Relaxed structures: La2Ir3Ga

One point defect at a time was put into La2Ir3Ga: Ga vacancy; La vacancy. The perfect cell has 24 atoms. Its lattice was held, and the atoms relaxed.

A neutral Ga vacancy in La2Ir3Ga (R-3m), 24-atom cell, relaxed in r2SCAN:
{"group": "R-3m", "cell": {"a": 11.415, "c": 12.219}, "sites": [["Ga", "9e", 0, 0.5, 0], ["Ir", "18g", 0, 0.2502, 0.5], ["Ir", "18h", 0.0795, 0.159, 0.1737], ["La", "6c", 0, 0, 0.3755], ["La", "18h", 0.0106, 0.5053, 0.6303]]}

A neutral Ga vacancy in La2Ir3Ga (R-3m), 24-atom cell, relaxed in PBEsol:
{"group": "R-3m", "cell": {"a": 11.267, "c": 12.197}, "sites": [["Ga", "9e", 0, 0.5, 0], ["Ir", "18g", 0, 0.2503, 0.5], ["Ir", "18h", 0.0797, 0.1594, 0.1731], ["La", "6c", 0, 0, 0.3766], ["La", "18h", 0.0104, 0.5052, 0.6286]]}

A neutral Ga vacancy in La2Ir3Ga (R-3m), 24-atom cell, relaxed in r2SCAN+rVV10:
{"group": "R-3m", "cell": {"a": 11.361, "c": 12.181}, "sites": [["Ga", "9e", 0, 0.5, 0], ["Ir", "18g", 0, 0.2501, 0.5], ["Ir", "18h", 0.0796, 0.1592, 0.1733], ["La", "6c", 0, 0, 0.3756], ["La", "18h", 0.0109, 0.5054, 0.6298]]}

A neutral La vacancy in La2Ir3Ga (R-3m), 24-atom cell, relaxed in r2SCAN:
{"group": "R3m", "cell": {"a": 11.415, "c": 12.219}, "sites": [["Ga", "3a", 0, 0, 0.0002], ["Ga", "9b", 0.0052, 0.5026, 0.9988], ["Ir", "9b", 0.079, 0.158, 0.1729], ["Ir", "9b", 0.1625, 0.0813, 0.8322], ["Ir", "18c", 0.0758, 0.4051, 0.1616], ["La", "3a", 0, 0, 0.4376], ["La", "9b", 0.0289, 0.5144, 0.3598], ["La", "9b", 0.1667, 0.3334, 0.9583]]}

A neutral La vacancy in La2Ir3Ga (R-3m), 24-atom cell, relaxed in PBEsol:
{"group": "R3m", "cell": {"a": 11.267, "c": 12.197}, "sites": [["Ga", "3a", 0, 0, 0.0003], ["Ga", "9b", 0.0029, 0.5015, 0.9981], ["Ir", "9b", 0.0796, 0.1593, 0.1718], ["Ir", "9b", 0.1629, 0.0815, 0.8322], ["Ir", "18c", 0.0762, 0.4067, 0.162], ["La", "3a", 0, 0, 0.434], ["La", "9b", 0.0254, 0.5127, 0.3625], ["La", "9b", 0.1668, 0.3336, 0.9575]]}

A neutral La vacancy in La2Ir3Ga (R-3m), 24-atom cell, relaxed in r2SCAN+rVV10:
{"group": "R3m", "cell": {"a": 11.361, "c": 12.181}, "sites": [["Ga", "3a", 0, 0, 0.0001], ["Ga", "9b", 0.0041, 0.502, 0.9985], ["Ir", "9b", 0.0791, 0.1582, 0.1729], ["Ir", "9b", 0.1623, 0.0811, 0.8315], ["Ir", "18c", 0.076, 0.4058, 0.1618], ["La", "3a", 0, 0, 0.4374], ["La", "9b", 0.0266, 0.5133, 0.3607], ["La", "9b", 0.1667, 0.3334, 0.9581]]}
